Crystal record: AlB5P6 (Amm2)

AlB5P6 was built from AlB5N6 (Amm2; itself made from BN by substitution) by replacing N by P.

How was it computed?
PBE+D3(BJ): plane-wave DFT (our DFT code), gave the structure

Computing times, on virtual CPUs of a shared Intel Xeon (Granite Rapids) server
Method | k-points | One run
PBE+D3(BJ) (our DFT code) | 10×10×4 | 2.6 min on 1 CPU
r2SCAN+D3(BJ) (VASP) | 10×10×4 | not given
One run is the wall time to compute the 12-atom cell from scratch, at fixed geometry with those k-points, plus any analysis of its bands, orbitals and charges, which differs between methods.

The cell's proportions changed by 24% as it relaxed. A machine-learned potential finds that this structure, once disturbed, distorts and gains at least 127 meV per atom. The density of states is a broadened average over interpolated bands, and can be 20% or more from the value at the Fermi level itself. The formation energy's elemental references include orthorhombic P.

Where are the atoms?
The crystal is orthorhombic (Amm2). Its primitive cell in extended XYZ format, in Å:
12
Lattice="0 3.2805 0 0 -1.6403 -8.7477 -6.8299 0 0" pbc="T T T"
B -3.415 1.64 -8.582
B 0 0 -0.027
B -3.415 0 -5.962
B 0 0 -5.867
B 0 1.64 -2.955
P 0 0 -7.799
P -3.415 1.64 -6.787
P 0 1.64 -4.888
P -3.415 0 -4.175
P 0 0 -1.968
P -3.415 1.64 -0.654
Al -3.415 1.64 -2.821

What is known of its stability?
In PBE+D3(BJ) it is unstable against its elements.

What does the calculation predict?
Property | PBE+D3(BJ)
Formation energy (eV/atom) | 0.150
Volume per atom (Å³) | 16.33
Density of states within 0.4 eV of E_F (states/eV per atom) | 0.06

It has no band gap in PBE+D3(BJ), and the states at the Fermi level are mainly P p and B p.